Computed properties of CoTiNi2N (P4/mmm)

CoTiNi2N was derived from MnPtNi2N (P4/mmm) by replacing Mn by Co, then replacing Pt by Ti.

How was it computed?
The geometry is from PBEsol (our DFT code, 420 eV cutoff) under symmetry constraints. Single-point runs followed with MS0 (VASP). Values from the machine-learned potential MACE-MPA-0 follow a separate relaxation.

Computing times, on virtual CPUs of a shared AMD EPYC server
Method | k-points | One run
PBEsol (our DFT code) | 9×9×5 | 71 s on 1 CPU
r2SCAN (our DFT code) | 9×9×5 | 58 s on 1 CPU
MS0 (VASP) | 9×9×5 | not given
HSE06 (VASP) | 5×5×3 | not given
MACE-MPA-0 | n/a | under 1 s on 1 CPU
PBEsol+DMFT (w2dynamics) | 16×16×16 | not given
One run is the wall time to compute the 10-atom cell from scratch, at fixed geometry with those k-points, plus any analysis of its bands, orbitals and charges, which differs between methods. DMFT's k-points and times are for primitive cells, which can have fewer atoms, and one run covers its bands and all the iterations of its loop.

A machine-learned potential finds that this structure, once disturbed, distorts and gains at least 207 meV per atom. MS0 is the first meta-GGA “made simple”. Bulk CoTiNi2N was computed with one antiparallel order, which can lower its symmetry. At its relaxed geometry under PBEsol, the parallel order ends within 15 meV per magnetic atom, so the true order is left open.

Where are the atoms?
The crystal is tetragonal (P4/mmm). Its 10-atom cell in POSCAR format:
CoTiNi2N
1.0
3.7709 0 0
0 3.7709 0
0 0 7.4362
N Co Ni Ti
2 2 4 2
Direct
0 0 0.25
0 0 0.75
0 0 0
0 0 0.5
0 0.5 0.25
0.5 0 0.25
0 0.5 0.75
0.5 0 0.75
0.5 0.5 0
0.5 0.5 0.5

What is known of its stability?
At 0 K, PBEsol finds it unstable, with imaginary vibration at the zone centre (down to 251i cm⁻¹).

What does the calculation predict?
Property | Method and value
Formation energy (eV/atom) | MACE-MPA-0 gives −0.112
Spin moment per atom (μB) | MS0 gives 0.25
Volume per atom (Å³) | MACE-MPA-0 gives 10.90
Bulk modulus (GPa) | MACE-MPA-0 gives 177

Local-orbital vdW-DF-cx in the program SIESTA disagrees on the spin moment per atom, giving 0.00 μB. AM05 in the program VASP disagrees on the spin moment per atom, giving 0.00 μB. PBEsol in the program Quantum ESPRESSO has no result, as its relaxation didn't settle in 14 steps. The hybrid HSE06 in our DFT code has no result, as its electronic state failed the program's own checks. Dynamical mean-field theory (PBEsol+DMFT in w2dynamics; U = 8.1 eV and J = 0.88 eV on Co d; U = 8.9 eV and J = 0.93 eV on Ni d; U = 4.6 eV and J = 0.57 eV on Ti d; a static U of 6 eV on N p) describes the paramagnet at 600 K. Such results depend on U and J, and some true Mott insulators stay metals. The paramagnet is a Fermi liquid. It has a mass enhancement of 1.6 and no large unscreened d moment.